Relaxed structures: CdZnGeO4

One point defect at a time was put into CdZnGeO4: O vacancy (site 1 of 8); O vacancy (site 2 of 8); Cd vacancy (5-fold site). The perfect cell has 28 atoms. Its lattice was held, and the atoms relaxed.

CdZnGeO4 (Cm), relaxed in r2SCAN+D3(BJ)-ATM:
{"group": "Cm", "cell": {"a": 16.992, "b": 3.195, "c": 6.07, "beta": 98.33}, "sites": [["Cd", "2a", 0.3196, 0, 0.1089], ["Cd", "2a", 0.4916, 0.5, 0.9927], ["Ge", "2a", 0.3231, 0.5, 0.6071], ["Ge", "2a", 0.499, 0, 0.4932], ["O", "2a", 0.0434, 0.5, 0.7898], ["O", "2a", 0.0604, 0, 0.4284], ["O", "2a", 0.1863, 0, 0.0738], ["O", "2a", 0.2099, 0.5, 0.5989], ["O", "2a", 0.3081, 0, 0.4637], ["O", "2a", 0.3478, 0.5, 0.8943], ["O", "2a", 0.4293, 0.5, 0.5629], ["O", "2a", 0.4509, 0, 0.2079], ["Zn", "2a", 0.1588, 0.5, 0.8791], ["Zn", "2a", 0.1717, 0, 0.3995]]}

A neutral O vacancy (site 1 of 8) in CdZnGeO4 (Cm), 28-atom cell, relaxed in r2SCAN:
27
Lattice="0 6.408 0 0.7471 -3.204 -6.0311 -8.514 -1.602 0.1843" pbc="T T T"
Cd -7.51 1.568 -5.658
O -5.348 -1.662 -5.264
O -5.031 1.616 -5.258
Zn -2.023 -1.606 -5.236
Zn -2.219 1.634 -5.223
O -0.121 -1.613 -4.821
Ge -5.059 -1.593 -3.554
O -3.165 -1.52 -3.603
Ge -4.987 1.689 -3.519
O -3.053 1.621 -3.432
O -6.798 1.843 -3.328
O -6.87 -1.729 -3.171
Ge 0.323 1.323 -3.087
Ge -8.089 3.142 -2.769
O -4.972 0.044 -2.74
O -0.74 -0.171 -2.61
O -4.755 3.268 -2.598
O -0.74 3.393 -2.479
Zn -2.63 -0.029 -2.31
Zn -2.619 3.32 -2.331
O -7.615 -0.071 -1.182
O -7.511 3.217 -0.974
Cd -5.473 0.02 -0.626
Cd -5.346 3.128 -0.492
O -3.159 -0.004 -0.361
O -3.05 3.247 -0.309
Cd -0.027 3.157 -0.16

A neutral O vacancy (site 1 of 8) in CdZnGeO4 (Cm), 28-atom cell, relaxed in PBEsol:
27
Lattice="0 6.4264 0 0.7441 -3.2132 -6.0206 -8.5115 -1.6066 0.18" pbc="T T T"
Cd -7.546 1.579 -5.686
O -5.335 -1.648 -5.274
O -5.117 1.619 -5.268
Zn -2.036 -1.61 -5.245
Zn -2.131 1.632 -5.223
O -0.131 -1.615 -4.819
O -3.151 -1.555 -3.588
Ge -5.059 -1.607 -3.549
O -3.058 1.621 -3.464
Ge -5.001 1.673 -3.523
O -6.835 1.783 -3.299
O -6.882 -1.711 -3.197
Ge 0.306 1.44 -3.047
Ge -8.097 3.177 -2.772
O -4.943 0.03 -2.714
O -0.744 -0.135 -2.596
O -4.778 3.255 -2.595
O -0.724 3.339 -2.506
Zn -2.64 -0.029 -2.323
Zn -2.618 3.304 -2.336
O -7.59 -0.053 -1.145
O -7.525 3.224 -0.974
Cd -5.438 0.017 -0.6
Cd -5.34 3.161 -0.49
O -3.146 -0.01 -0.362
O -3.057 3.253 -0.323
Cd -8.488 1.572 0.084

A neutral O vacancy (site 1 of 8) in CdZnGeO4 (Cm), 28-atom cell, relaxed in r2SCAN+D3(BJ)-ATM:
27
Lattice="0 6.3904 0 0.747 -3.1952 -6.0241 -8.4939 -1.5976 0.1864" pbc="T T T"
Cd -7.51 1.559 -5.666
O -5.327 -1.651 -5.263
Zn -2.022 -1.603 -5.231
O -5.072 1.61 -5.249
Zn -2.104 1.629 -5.188
O -0.122 -1.611 -4.814
Ge -5.051 -1.588 -3.551
O -3.157 -1.524 -3.597
Ge -4.983 1.68 -3.515
O -3.053 1.619 -3.442
O -6.796 1.814 -3.306
O -6.867 -1.708 -3.192
Ge 0.304 1.351 -3.076
Ge -8.071 3.137 -2.769
O -4.952 0.04 -2.726
O -0.744 -0.162 -2.606
O -4.763 3.257 -2.596
O -0.735 3.362 -2.488
Zn -2.634 -0.027 -2.305
Zn -2.618 3.306 -2.326
O -7.593 -0.067 -1.179
O -7.489 3.209 -0.985
Cd -5.445 0.01 -0.613
Cd -5.317 3.135 -0.482
O -3.139 -0.015 -0.353
O -3.033 3.244 -0.307
Cd -0.013 3.153 -0.146

A neutral O vacancy (site 2 of 8) in CdZnGeO4 (Cm), 28-atom cell, relaxed in r2SCAN:
27
Lattice="0 6.408 0 0.7471 -3.204 -6.0311 -8.514 -1.602 0.1843" pbc="T T T"
Cd -7.469 -1.584 -5.708
O -5.108 -1.663 -5.337
Zn -1.974 1.658 -5.271
Zn -2.018 -1.615 -5.231
O -5.313 1.65 -5.16
O -0.093 -1.623 -4.81
O -0.007 1.657 -4.697
Ge -4.983 -1.719 -3.585
O -3.111 -1.585 -3.518
Ge -5.843 1.627 -3.446
O -6.77 -1.873 -3.347
O -2.222 1.63 -3.252
Ge -0.33 1.655 -2.92
Ge -8.079 -3.104 -2.795
O -4.926 0.039 -2.826
O -4.714 3.021 -2.737
O -0.684 3.471 -2.584
O -0.725 -0.176 -2.487
Zn -2.764 -0.016 -2.319
Zn -2.663 3.294 -2.266
O -7.732 0.065 -1.299
O -7.386 3.179 -1.086
Cd -5.501 -0.092 -0.677
Cd -5.284 3.273 -0.489
O -3.18 -0.003 -0.36
O -3.07 3.25 -0.298
Cd -8.408 -1.597 0.068

A neutral O vacancy (site 2 of 8) in CdZnGeO4 (Cm), 28-atom cell, relaxed in r2SCAN+D3(BJ)-ATM:
27
Lattice="0 6.3904 0 0.747 -3.1952 -6.0241 -8.4939 -1.5976 0.1864" pbc="T T T"
Cd -7.452 -1.581 -5.702
O -5.095 -1.659 -5.33
Zn -1.97 1.654 -5.263
Zn -2.014 -1.611 -5.222
O -5.298 1.647 -5.148
O -0.092 -1.621 -4.805
O -0.004 1.653 -4.693
Ge -4.971 -1.712 -3.58
O -3.101 -1.581 -3.515
Ge -5.834 1.625 -3.438
O -6.756 -1.861 -3.339
O -2.218 1.625 -3.253
Ge -0.326 1.646 -2.917
Ge -8.055 -3.101 -2.79
O -4.914 0.045 -2.822
O -4.703 3.013 -2.73
O -0.683 3.459 -2.576
O -0.724 -0.178 -2.482
Zn -2.759 -0.015 -2.315
Zn -2.657 3.284 -2.262
O -7.707 0.064 -1.296
O -7.364 3.17 -1.082
Cd -5.488 -0.095 -0.676
Cd -5.267 3.266 -0.483
O -3.173 -0.002 -0.36
O -3.057 3.24 -0.298
Cd -8.391 -1.594 0.067

A neutral Cd vacancy (5-fold site) in CdZnGeO4 (Cm), 28-atom cell, spin-polarized, relaxed in r2SCAN:
27
Lattice="0 6.408 0 0.7471 -3.204 -6.0311 -8.514 -1.602 0.1843" pbc="T T T"
Cd -7.322 1.517 -5.646
Zn -2.073 -1.561 -5.298
O -5.079 1.612 -5.291
Zn -2.101 1.612 -5.297
O -5.462 -1.564 -5.21
O -0.134 -1.684 -4.788
O -0.097 1.611 -4.713
O -3.126 -1.561 -3.594
Ge -4.979 1.692 -3.555
Ge -5.061 -1.591 -3.536
O -3.05 1.629 -3.508
O -6.83 1.767 -3.282
O -6.932 -1.666 -3.067
Ge 0.274 1.39 -2.953
Ge -8.061 3.159 -2.867
O -0.797 -0.076 -2.676
O -4.944 0.049 -2.696
O -0.714 3.141 -2.627
O -4.801 3.254 -2.596
Zn -2.693 -0.006 -2.322
Zn -2.701 3.255 -2.333
O -7.643 -0.027 -1.089
O -7.8 3.099 -1.087
Cd -5.425 0.168 -0.52
O -3.151 0.026 -0.377
O -2.591 3.238 -0.376
Cd -0.082 3.149 -0.02

A neutral Cd vacancy (5-fold site) in CdZnGeO4 (Cm), 28-atom cell, spin-polarized, relaxed in PBEsol:
27
Lattice="0 6.4264 0 0.7441 -3.2132 -6.0206 -8.5115 -1.6066 0.18" pbc="T T T"
Cd -7.371 1.558 -5.656
Zn -2.071 -1.577 -5.292
O -5.15 1.606 -5.28
Zn -2.091 1.6 -5.295
O -5.426 -1.56 -5.224
O -0.115 -1.658 -4.788
O -0.099 1.612 -4.759
O -3.109 -1.584 -3.574
Ge -5.058 -1.62 -3.53
O -3.061 1.604 -3.527
Ge -4.992 1.658 -3.545
O -6.877 1.673 -3.217
O -6.922 -1.654 -3.084
Ge 0.317 1.527 -2.967
Ge -8.096 3.185 -2.837
O -4.917 0.021 -2.656
O -0.775 -0.011 -2.672
O -0.743 3.158 -2.673
O -4.819 3.229 -2.594
Zn -2.68 -0.007 -2.329
Zn -2.695 3.233 -2.337
O -7.624 -0.006 -1.063
O -7.803 3.169 -1.061
Cd -5.411 0.126 -0.493
O -3.147 0.014 -0.374
O -2.602 3.228 -0.378
Cd -0.047 3.183 -0.03

A neutral Cd vacancy (5-fold site) in CdZnGeO4 (Cm), 28-atom cell, spin-polarized, relaxed in r2SCAN+D3(BJ)-ATM:
27
Lattice="0 6.3904 0 0.747 -3.1952 -6.0241 -8.4939 -1.5976 0.1864" pbc="T T T"
Cd -7.314 1.52 -5.645
Zn -2.068 -1.56 -5.29
O -5.071 1.607 -5.283
Zn -2.099 1.603 -5.29
O -5.442 -1.552 -5.202
O -0.131 -1.673 -4.785
O -0.1 1.605 -4.718
O -3.116 -1.563 -3.588
Ge -5.05 -1.591 -3.528
O -3.042 1.619 -3.507
Ge -4.974 1.678 -3.549
O -6.825 1.739 -3.271
O -6.913 -1.659 -3.064
Ge 0.28 1.411 -2.955
Ge -8.051 3.153 -2.858
O -0.788 -0.067 -2.668
O -4.924 0.043 -2.684
O -0.716 3.141 -2.615
O -4.795 3.236 -2.588
Zn -2.682 -0.008 -2.319
Zn -2.695 3.238 -2.331
O -7.62 -0.021 -1.084
O -7.754 3.097 -1.082
Cd -5.409 0.169 -0.514
O -3.139 0.023 -0.376
O -2.595 3.225 -0.378
Cd -0.078 3.147 -0.026
